Relaxed structures: In5Al3As8

One point defect at a time was put into In5Al3As8: Al vacancy (site 2 of 2); Al-on-In antisite (site 3 of 4); Al-on-In antisite (site 4 of 4). The perfect cell has 32 atoms. Its lattice was held, and the atoms relaxed.

In5Al3As8 (P222), relaxed in r2SCAN:
{"group": "P222", "cell": {"a": 5.936, "b": 5.946, "c": 11.874}, "sites": [["Al", "1g", 0, 0.5, 0.5], ["Al", "2t", 0.5, 0.5, 0.255], ["As", "4u", 0.2486, 0.2723, 0.6227], ["As", "4u", 0.2624, 0.2599, 0.1329], ["In", "1b", 0.5, 0, 0], ["In", "1c", 0, 0.5, 0], ["In", "1f", 0.5, 0, 0.5], ["In", "2q", 0, 0, 0.2545]]}

In5Al3As8 (P222), relaxed in PBEsol:
{"group": "P222", "cell": {"a": 5.923, "b": 5.925, "c": 11.847}, "sites": [["Al", "1g", 0, 0.5, 0.5], ["Al", "2t", 0.5, 0.5, 0.2548], ["As", "4u", 0.2487, 0.2716, 0.6228], ["As", "4u", 0.2619, 0.2596, 0.1326], ["In", "1b", 0.5, 0, 0], ["In", "1c", 0, 0.5, 0], ["In", "1f", 0.5, 0, 0.5], ["In", "2q", 0, 0, 0.2544]]}

In5Al3As8 (P222), relaxed in r2SCAN+D3(BJ):
{"group": "P222", "cell": {"a": 5.91, "b": 5.919, "c": 11.821}, "sites": [["Al", "1g", 0, 0.5, 0.5], ["Al", "2t", 0.5, 0.5, 0.255], ["As", "4u", 0.2486, 0.2724, 0.6227], ["As", "4u", 0.2624, 0.26, 0.1329], ["In", "1b", 0.5, 0, 0], ["In", "1c", 0, 0.5, 0], ["In", "1f", 0.5, 0, 0.5], ["In", "2q", 0, 0, 0.2545]]}

A neutral Al vacancy (site 2 of 2) in In5Al3As8 (P222), 32-atom cell, relaxed in r2SCAN:
31
Lattice="-5.9363 5.9458 0 -5.9363 -5.9458 0 5.9363 0 11.8739" pbc="T T T"
As -4.374 -4.42 1.555
As -7.491 -1.553 1.569
As -1.562 -1.526 1.555
As -4.382 1.553 1.569
Al -2.968 -2.973 3.021
In -5.936 0 3.023
In 0 0 3.03
Al -2.968 2.973 3.042
As -4.464 -1.627 4.488
As -7.408 1.627 4.488
As -1.481 1.602 4.512
As -4.455 4.344 4.512
Al -0.014 -2.956 5.985
In -2.936 -0.066 6.003
In 2.936 0.066 6.003
Al 0.014 2.956 5.985
As -4.458 1.593 7.403
As -1.478 4.352 7.403
As -1.54 -1.729 7.497
As 1.54 1.729 7.497
In 0 0 8.773
In -5.936 0 8.931
Al -2.968 2.973 8.85
As -1.632 -4.263 10.169
As -4.304 -1.683 10.169
As 1.555 -1.521 10.29
As -1.555 1.521 10.29
In -0.021 -3.008 11.827
In -3.016 -0.074 11.806
In 3.016 0.074 11.806
In 0.021 3.008 11.827

A neutral Al vacancy (site 2 of 2) in In5Al3As8 (P222), 32-atom cell, relaxed in PBEsol:
31
Lattice="-5.9234 5.9252 0 -5.9234 -5.9252 0 5.9234 0 11.8473" pbc="T T T"
As -4.375 -4.417 1.519
As -1.549 -1.508 1.519
As -7.476 -1.554 1.566
As -4.371 1.554 1.566
Al -2.962 -2.963 2.983
In -5.923 0 3.017
In 0 0 3.022
Al -2.962 2.963 3.062
As -4.449 -1.626 4.475
As -7.398 1.626 4.475
As -1.47 1.583 4.53
As -4.454 4.342 4.53
In -3 -5.839 6.011
Al -0.037 -2.937 5.999
In -2.923 -0.087 6.011
Al 0.037 2.937 5.999
As -4.456 1.575 7.397
As -1.468 4.35 7.397
As -1.6 -1.781 7.552
As 1.6 1.781 7.552
In 0 0 8.71
Al -2.962 2.963 8.833
In -5.923 0 8.955
As -1.691 -4.183 10.078
As -4.233 -1.742 10.078
As 1.54 -1.504 10.261
As -1.54 1.504 10.261
In -0.045 -3.009 11.775
In -3.014 -0.099 11.757
In 3.014 0.099 11.757
In 0.045 3.009 11.775

A neutral Al vacancy (site 2 of 2) in In5Al3As8 (P222), 32-atom cell, relaxed in r2SCAN+D3(BJ):
31
Lattice="-5.9099 5.9187 0 -5.9099 -5.9187 0 5.9099 0 11.8209" pbc="T T T"
As -4.358 -4.403 1.537
As -1.552 -1.515 1.537
As -7.46 -1.549 1.565
As -4.36 1.549 1.565
Al -2.955 -2.959 2.995
In -5.91 0 3.01
In 0 0 3.017
Al -2.955 2.959 3.041
As -4.442 -1.623 4.466
As -7.377 1.623 4.466
As -1.471 1.591 4.504
As -4.439 4.327 4.504
In -2.988 -5.845 5.985
Al -0.021 -2.943 5.968
In -2.922 -0.074 5.985
Al 0.022 2.943 5.968
As -4.441 1.582 7.374
As -1.469 4.336 7.374
As -1.555 -1.743 7.486
As 1.555 1.743 7.486
In 0 0 8.716
Al -2.955 2.959 8.811
In -5.91 0 8.91
As -1.649 -4.218 10.098
As -4.261 -1.701 10.098
As 1.545 -1.51 10.241
As -1.545 1.51 10.241
In -3.005 -0.083 11.745
In 3.005 0.083 11.745
In -0.029 -2.996 11.766
In 0.029 2.996 11.766

A neutral Al-on-In antisite (site 3 of 4) in In5Al3As8 (P222), 32-atom cell, relaxed in r2SCAN:
{"group": "F222", "cell": {"a": 11.873, "b": 11.892, "c": 23.748}, "sites": [["Al", "4b", 0, 0, 0.5], ["Al", "4c", 0.25, 0.25, 0.25], ["Al", "4d", 0.25, 0.25, 0.75], ["Al", "16k", 0.0002, 0.247, 0.3737], ["As", "16k", 0.1131, 0.1237, 0.4376], ["As", "16k", 0.1189, 0.1301, 0.9334], ["As", "16k", 0.1247, 0.1352, 0.6893], ["As", "16k", 0.1272, 0.1377, 0.1869], ["In", "4a", 0, 0, 0], ["In", "8g", 0, 0, 0.2476], ["In", "8h", 0.25, 0.25, 0.5], ["In", "16k", 0.2472, 0.0002, 0.3739]]}

A neutral Al-on-In antisite (site 3 of 4) in In5Al3As8 (P222), 32-atom cell, relaxed in PBEsol:
{"group": "F222", "cell": {"a": 11.847, "b": 11.85, "c": 23.695}, "sites": [["Al", "4b", 0, 0, 0.5], ["Al", "4c", 0.25, 0.25, 0.25], ["Al", "4d", 0.25, 0.25, 0.75], ["Al", "16k", 0.0003, 0.247, 0.3738], ["As", "16k", 0.1135, 0.1238, 0.4377], ["As", "16k", 0.1192, 0.1299, 0.9335], ["As", "16k", 0.1245, 0.1349, 0.6892], ["As", "16k", 0.1272, 0.1373, 0.1868], ["In", "4a", 0, 0, 0], ["In", "8g", 0, 0, 0.2476], ["In", "8h", 0.25, 0.25, 0.5], ["In", "16k", 0.2471, 0.0002, 0.3739]]}

A neutral Al-on-In antisite (site 3 of 4) in In5Al3As8 (P222), 32-atom cell, relaxed in r2SCAN+D3(BJ):
{"group": "F222", "cell": {"a": 11.82, "b": 11.837, "c": 23.642}, "sites": [["Al", "4b", 0, 0, 0.5], ["Al", "4c", 0.25, 0.25, 0.25], ["Al", "4d", 0.25, 0.25, 0.75], ["Al", "16k", 0.0003, 0.2469, 0.3737], ["As", "16k", 0.113, 0.1237, 0.4376], ["As", "16k", 0.1189, 0.1302, 0.9333], ["As", "16k", 0.1246, 0.1352, 0.6893], ["As", "16k", 0.1272, 0.1378, 0.1868], ["In", "4a", 0, 0, 0], ["In", "8g", 0, 0, 0.2475], ["In", "8h", 0.25, 0.25, 0], ["In", "16k", 0.2471, 0.0002, 0.3739]]}

A neutral Al-on-In antisite (site 4 of 4) in In5Al3As8 (P222), 32-atom cell, relaxed in r2SCAN:
{"group": "F222", "cell": {"a": 11.873, "b": 11.892, "c": 23.748}, "sites": [["Al", "4b", 0, 0, 0.5], ["Al", "8h", 0.25, 0.25, 0.5004], ["Al", "16k", 0.0002, 0.247, 0.3786], ["As", "16k", 0.1178, 0.1291, 0.6843], ["As", "16k", 0.12, 0.1298, 0.4425], ["As", "16k", 0.1203, 0.1315, 0.1818], ["As", "16k", 0.1258, 0.1362, 0.9384], ["In", "4a", 0, 0, 0], ["In", "4c", 0.25, 0.25, 0.25], ["In", "4d", 0.25, 0.25, 0.75], ["In", "8g", 0, 0, 0.2477], ["In", "16k", 0.2472, 0.0002, 0.3782]]}

A neutral Al-on-In antisite (site 4 of 4) in In5Al3As8 (P222), 32-atom cell, relaxed in PBEsol:
{"group": "F222", "cell": {"a": 11.847, "b": 11.85, "c": 23.695}, "sites": [["Al", "4b", 0, 0, 0.5], ["Al", "8h", 0.25, 0.25, 0.5003], ["Al", "16k", 0.0003, 0.2471, 0.3785], ["As", "16k", 0.1179, 0.129, 0.6845], ["As", "16k", 0.12, 0.1298, 0.4424], ["As", "16k", 0.1206, 0.1313, 0.1819], ["As", "16k", 0.1258, 0.1359, 0.9383], ["In", "4a", 0, 0, 0], ["In", "4c", 0.25, 0.25, 0.25], ["In", "4d", 0.25, 0.25, 0.75], ["In", "8g", 0, 0, 0.2476], ["In", "16k", 0.2471, 0.0002, 0.3781]]}

A neutral Al-on-In antisite (site 4 of 4) in In5Al3As8 (P222), 32-atom cell, relaxed in r2SCAN+D3(BJ):
{"group": "F222", "cell": {"a": 11.82, "b": 11.837, "c": 23.642}, "sites": [["Al", "4b", 0, 0, 0.5], ["Al", "8h", 0.25, 0.25, 0.5003], ["Al", "16k", 0.0003, 0.247, 0.3786], ["As", "16k", 0.1177, 0.1291, 0.6843], ["As", "16k", 0.12, 0.1298, 0.4426], ["As", "16k", 0.1204, 0.1316, 0.1817], ["As", "16k", 0.1258, 0.1363, 0.9384], ["In", "4a", 0, 0, 0], ["In", "4c", 0.25, 0.25, 0.25], ["In", "4d", 0.25, 0.25, 0.75], ["In", "8g", 0, 0, 0.2476], ["In", "16k", 0.2471, 0.0002, 0.3782]]}
